Relaxed structures: Ru4Cu3O12

In Ru4Cu3O12, one O atom in 24 was replaced by N, P or S. All runs used one cell of 38 atoms, in which the atoms and the lattice relaxed.

Ru4Cu3O12 (Im-3), relaxed in PBEsol:
{"group": "Im-3", "cell": {"a": 7.283}, "sites": [["Cu", "6b", 0, 0, 0.5], ["O", "24g", 0, 0.3135, 0.1779], ["Ru", "8c", 0.25, 0.25, 0.25]]}

Ru4Cu3O12 (Im-3), relaxed in HSE06:
{"group": "Im-3", "cell": {"a": 7.275}, "sites": [["Cu", "6b", 0, 0, 0.5], ["O", "24g", 0, 0.3156, 0.1746], ["Ru", "8c", 0.25, 0.25, 0.25]]}

N substituting for O in Ru4Cu3O12 (Im-3), 1 in 24, relaxed in r2SCAN:
38
Lattice="-7.3091 0.0056 0 0.0056 -7.3118 0 0 0 7.2941" pbc="T T T"
Cu -3.619 -7.287 0
O -4.956 -5.979 0
N -2.22 -6 0
Cu -7.297 -3.653 0
Cu -3.661 -3.626 0
O -5.043 -1.273 0
O -2.284 -1.271 0
O -7.289 -4.999 1.289
O -2.367 -3.66 1.342
O -0.009 -2.307 1.292
O -4.949 -3.633 1.354
Ru -1.834 -5.533 1.739
Ru -5.467 -5.463 1.83
Ru -1.83 -1.851 1.829
Ru -5.495 -1.807 1.819
O -6.02 -7.288 2.293
O -3.667 -1.347 2.347
O -1.302 -0.031 2.3
O -3.649 -5.957 2.36
Cu -0.001 -7.287 3.647
O -1.298 -4.999 3.647
O -5.926 -4.929 3.647
Cu -0.014 -3.675 3.647
O -1.393 -2.399 3.647
O -5.995 -2.345 3.647
Cu -3.65 -0.003 3.647
O -3.649 -5.957 4.934
O -3.667 -1.347 4.947
O -6.02 -7.288 5.001
O -1.302 -0.031 4.995
Ru -5.467 -5.463 5.464
Ru -1.83 -1.851 5.465
Ru -5.495 -1.807 5.476
Ru -1.834 -5.533 5.556
O -4.949 -3.633 5.94
O -7.289 -4.999 6.006
O -2.367 -3.66 5.952
O -0.009 -2.307 6.002

N substituting for O in Ru4Cu3O12 (Im-3), 1 in 24, relaxed in PBEsol:
38
Lattice="-7.2841 0.0061 0 0.0061 -7.2867 0 0 0 7.2789" pbc="T T T"
Cu -3.602 -7.259 0
O -4.945 -5.956 0
N -2.22 -5.976 0
Cu -7.272 -3.643 0
Cu -3.646 -3.617 0
O -5.024 -1.273 0
O -2.267 -1.269 0
O -7.266 -4.993 1.292
O -2.351 -3.647 1.349
O -0.007 -2.29 1.294
O -4.939 -3.622 1.359
Ru -1.829 -5.511 1.74
Ru -5.449 -5.446 1.825
Ru -5.475 -1.804 1.815
Ru -1.823 -1.843 1.824
O -5.991 -7.266 2.278
O -3.652 -1.35 2.334
O -1.306 -0.027 2.286
O -3.639 -5.923 2.353
Cu -0.001 -7.26 3.639
O -1.301 -4.986 3.639
O -5.9 -4.92 3.639
Cu -0.012 -3.661 3.639
O -1.393 -2.38 3.639
O -5.964 -2.333 3.639
Cu -3.638 -0.004 3.639
O -3.639 -5.923 4.926
O -3.652 -1.35 4.945
O -5.991 -7.266 5.001
O -1.306 -0.027 4.993
Ru -1.829 -5.511 5.539
Ru -5.449 -5.446 5.454
Ru -5.475 -1.804 5.463
Ru -1.823 -1.843 5.455
O -4.939 -3.622 5.92
O -2.351 -3.647 5.93
O -7.266 -4.993 5.986
O -0.007 -2.29 5.985

N substituting for O in Ru4Cu3O12 (Im-3), 1 in 24, relaxed in HSE06:
38
Lattice="-7.2917 0.0106 0 0.0106 -7.2813 0 0 0 7.2547" pbc="T T T"
Cu -3.614 -7.244 0
N -2.176 -5.953 0
O -4.937 -5.938 0
Cu -7.259 -3.638 0
Cu -3.652 -3.584 0
O -5.052 -1.238 0
O -2.267 -1.224 0
O -7.251 -4.973 1.27
O -4.908 -3.599 1.347
O -2.369 -3.61 1.322
O -7.282 -2.31 1.277
Ru -1.831 -5.513 1.727
Ru -5.448 -5.435 1.82
Ru -5.483 -1.795 1.806
Ru -1.823 -1.842 1.816
O -6.028 -7.264 2.282
O -3.676 -1.322 2.344
O -1.285 -0.066 2.295
O -3.652 -5.934 2.352
O -1.284 -4.983 3.627
O -5.923 -4.906 3.627
Cu -0.01 -3.667 3.627
O -1.385 -2.433 3.627
O -5.983 -2.348 3.627
Cu -3.663 -0.002 3.627
Cu -0.005 -0.001 3.627
O -3.652 -5.934 4.902
O -3.676 -1.322 4.911
O -6.028 -7.264 4.973
O -1.285 -0.066 4.96
Ru -5.448 -5.435 5.435
Ru -5.483 -1.795 5.449
Ru -1.823 -1.842 5.438
Ru -1.831 -5.513 5.527
O -4.908 -3.599 5.907
O -2.369 -3.61 5.932
O -7.251 -4.973 5.985
O -7.282 -2.31 5.977

S substituting for O in Ru4Cu3O12 (Im-3), 1 in 24, relaxed in r2SCAN:
38
Lattice="-7.3209 -0.0796 0 -0.0797 -7.3207 0 0 0 7.461" pbc="T T T"
S -2.351 -6.167 0
O -5.139 -6.109 0
Cu -7.355 -3.731 0
Cu -3.691 -3.67 0
O -5.152 -1.467 0
O -2.313 -1.305 0
Cu -3.847 -0.188 0
O -0.029 -2.308 1.332
O -7.348 -5.057 1.351
O -4.983 -3.741 1.389
O -2.404 -3.631 1.411
Ru -5.538 -5.551 1.879
Ru -1.87 -5.482 1.937
Ru -5.531 -1.92 1.878
Ru -1.844 -1.84 1.89
O -3.687 -1.377 2.396
O -6.019 -0.066 2.354
O -1.281 -0.021 2.416
O -3.729 -5.983 2.468
O -5.998 -5.023 3.73
O -1.34 -4.883 3.73
Cu -7.313 -3.703 3.73
O -5.961 -2.42 3.73
O -1.364 -2.357 3.73
Cu -7.289 -0.083 3.73
Cu -3.677 -0.046 3.73
O -3.729 -5.983 4.993
O -1.281 -0.021 5.045
O -3.687 -1.377 5.064
O -6.019 -0.066 5.107
Ru -1.87 -5.482 5.524
Ru -5.538 -5.551 5.582
Ru -5.531 -1.92 5.583
Ru -1.844 -1.84 5.571
O -7.348 -5.057 6.11
O -4.983 -3.741 6.072
O -2.404 -3.631 6.05
O -0.029 -2.308 6.129

S substituting for O in Ru4Cu3O12 (Im-3), 1 in 24, relaxed in PBEsol:
38
Lattice="-7.2981 -0.0818 0 -0.0819 -7.2936 0 0 0 7.4405" pbc="T T T"
O -5.143 -6.083 0
S -2.368 -6.131 0
Cu -7.337 -3.726 0
Cu -3.676 -3.673 0
O -5.138 -1.483 0
O -2.282 -1.29 0
Cu -3.844 -0.194 0
O -0.026 -2.293 1.335
O -7.335 -5.052 1.358
O -4.974 -3.736 1.395
O -2.39 -3.614 1.418
Ru -5.525 -5.538 1.875
Ru -1.868 -5.456 1.941
Ru -5.511 -1.92 1.874
Ru -1.836 -1.828 1.883
O -5.991 -0.073 2.338
O -3.673 -1.381 2.379
O -1.283 -0.015 2.399
O -3.719 -5.95 2.458
O -5.982 -5.022 3.72
O -1.353 -4.854 3.72
Cu -7.286 -3.686 3.72
O -5.921 -2.411 3.72
O -1.359 -2.329 3.72
Cu -7.265 -0.086 3.72
Cu -3.665 -0.049 3.72
O -3.719 -5.95 4.983
O -1.283 -0.015 5.042
O -3.673 -1.381 5.061
O -5.991 -0.073 5.103
Ru -1.868 -5.456 5.499
Ru -5.525 -5.538 5.566
Ru -5.511 -1.92 5.566
Ru -1.836 -1.828 5.557
O -4.974 -3.736 6.045
O -2.39 -3.614 6.022
O -7.335 -5.052 6.083
O -0.026 -2.293 6.105

S substituting for O in Ru4Cu3O12 (Im-3), 1 in 24, relaxed in HSE06:
38
Lattice="-7.2936 -0.0748 0 -0.0749 -7.2817 0 0 0 7.4435" pbc="T T T"
O -5.081 -6.051 0
S -2.313 -6.147 0
Cu -7.295 -3.705 0
Cu -3.672 -3.615 0
O -5.14 -1.419 0
O -2.273 -1.204 0
Cu -3.826 -0.163 0
O -7.277 -5.036 1.316
O -7.304 -2.391 1.319
O -4.927 -3.689 1.382
O -2.389 -3.575 1.376
Ru -5.511 -5.514 1.874
Ru -1.858 -5.468 1.916
Ru -5.513 -1.907 1.868
Ru -1.841 -1.825 1.887
O -3.696 -1.358 2.406
O -6.039 -0.078 2.355
O -1.279 -0.064 2.417
O -3.749 -5.957 2.467
O -5.988 -4.982 3.722
O -1.316 -4.882 3.722
Cu -7.293 -3.692 3.722
O -5.962 -2.419 3.722
O -1.37 -2.396 3.722
Cu -7.274 -0.104 3.722
Cu -3.701 -0.044 3.722
O -3.749 -5.957 4.976
O -3.696 -1.358 5.037
O -1.279 -0.064 5.026
O -6.039 -0.078 5.089
Ru -1.858 -5.468 5.528
Ru -5.511 -5.514 5.57
Ru -5.513 -1.907 5.576
Ru -1.841 -1.825 5.557
O -7.277 -5.036 6.127
O -4.927 -3.689 6.061
O -2.389 -3.575 6.067
O -7.304 -2.391 6.124
